Relaxed structures: La2Cu3Ga

One point defect at a time was put into La2Cu3Ga: La-on-Cu antisite (site 1 of 2); La-on-Ga antisite. The perfect cell has 36 atoms. Its lattice was held, and the atoms relaxed.

La2Cu3Ga (Fmmm), relaxed in PBEsol:
{"group": "Fmmm", "cell": {"a": 7.53, "b": 8.667, "c": 15.094}, "sites": [["Cu", "8i", 0, 0, 0.1674], ["Cu", "16m", 0, 0.2477, 0.4172], ["Ga", "8i", 0, 0, 0.3345], ["La", "8f", 0.25, 0.25, 0.25], ["La", "8g", 0.2396, 0, 0]]}

A neutral La-on-Cu antisite (site 1 of 2) in La2Cu3Ga (Fmmm), 36-atom cell, relaxed in r2SCAN:
{"group": "Fmm2", "cell": {"a": 8.634, "b": 23.9, "c": 15.092}, "sites": [["Cu", "4a", 0, 0, 0.5006], ["Cu", "8c", 0, 0.1667, 0.3343], ["Cu", "8c", 0, 0.1744, 0.9991], ["Cu", "8d", 0.2184, 0, 0.2414], ["Cu", "8d", 0.2458, 0, 0.5849], ["Cu", "16e", 0.2464, 0.1635, 0.7496], ["Cu", "16e", 0.2494, 0.1737, 0.5842], ["Ga", "4a", 0, 0, 0.013], ["Ga", "4a", 0, 0, 0.3387], ["Ga", "8c", 0, 0.1554, 0.8315], ["Ga", "8c", 0, 0.1785, 0.5009], ["La", "4a", 0, 0, 0.8182], ["La", "8b", 0.25, 0.25, 0.4056], ["La", "8c", 0, 0.0863, 0.6517], ["La", "8c", 0, 0.091, 0.1703], ["La", "8c", 0, 0.2465, 0.1716], ["La", "16e", 0.2415, 0.0881, 0.428]]}

A neutral La-on-Cu antisite (site 1 of 2) in La2Cu3Ga (Fmmm), 36-atom cell, relaxed in PBEsol:
{"group": "Fmm2", "cell": {"a": 8.667, "b": 22.589, "c": 15.094}, "sites": [["Cu", "4a", 0, 0, 0.5001], ["Cu", "8c", 0, 0.1615, 0.335], ["Cu", "8c", 0, 0.1873, 0.9998], ["Cu", "8d", 0.2166, 0, 0.241], ["Cu", "8d", 0.247, 0, 0.5844], ["Cu", "16e", 0.2455, 0.1578, 0.7502], ["Cu", "16e", 0.249, 0.1825, 0.5848], ["Ga", "4a", 0, 0, 0.0071], ["Ga", "4a", 0, 0, 0.338], ["Ga", "8c", 0, 0.1515, 0.8343], ["Ga", "8c", 0, 0.1886, 0.5023], ["La", "4a", 0, 0, 0.8127], ["La", "8b", 0.25, 0.25, 0.3962], ["La", "8c", 0, 0.0888, 0.6483], ["La", "8c", 0, 0.092, 0.1634], ["La", "8c", 0, 0.2464, 0.1817], ["La", "16e", 0.24, 0.0903, 0.4323]]}

A neutral La-on-Ga antisite in La2Cu3Ga (Fmmm), 36-atom cell, relaxed in r2SCAN:
{"group": "Fmm2", "cell": {"a": 8.634, "b": 23.9, "c": 15.092}, "sites": [["Cu", "4a", 0, 0, 0.4934], ["Cu", "4a", 0, 0, 0.8157], ["Cu", "8c", 0, 0.1586, 0.9998], ["Cu", "8c", 0, 0.173, 0.3348], ["Cu", "8d", 0.2262, 0, 0.5891], ["Cu", "8d", 0.2434, 0, 0.2477], ["Cu", "16e", 0.2471, 0.1711, 0.7508], ["Cu", "16e", 0.2495, 0.1637, 0.5852], ["Ga", "4a", 0, 0, 0.3297], ["Ga", "8c", 0, 0.1668, 0.8338], ["Ga", "8c", 0, 0.1684, 0.5025], ["La", "4a", 0, 0, 0.002], ["La", "8b", 0.25, 0.25, 0.4248], ["La", "8c", 0, "1/12", 0.6631], ["La", "8c", 0, 0.0913, 0.1765], ["La", "8c", 0, 0.247, 0.1658], ["La", "16e", 0.2366, 0.0868, 0.4099]]}

A neutral La-on-Ga antisite in La2Cu3Ga (Fmmm), 36-atom cell, relaxed in PBEsol:
{"group": "Fmm2", "cell": {"a": 8.667, "b": 22.589, "c": 15.094}, "sites": [["Cu", "4a", 0, 0, 0.4943], ["Cu", "4a", 0, 0, 0.8174], ["Cu", "8c", 0, 0.1581, 0.9996], ["Cu", "8c", 0, 0.1757, 0.3347], ["Cu", "8d", 0.2261, 0, 0.5888], ["Cu", "8d", 0.2432, 0, 0.2477], ["Cu", "16e", 0.247, 0.1738, 0.7506], ["Cu", "16e", 0.2491, 0.1615, 0.5846], ["Ga", "4a", 0, 0, 0.3313], ["Ga", "8c", 0, 0.1655, 0.5015], ["Ga", "8c", 0, 0.172, 0.834], ["La", "4a", 0, 0, 0.0032], ["La", "8b", 0.25, 0.25, 0.4271], ["La", "8c", 0, 0.0847, 0.666], ["La", "8c", 0, 0.0915, 0.1779], ["La", "8c", 0, 0.2467, 0.1627], ["La", "16e", 0.241, 0.0871, 0.4084]]}
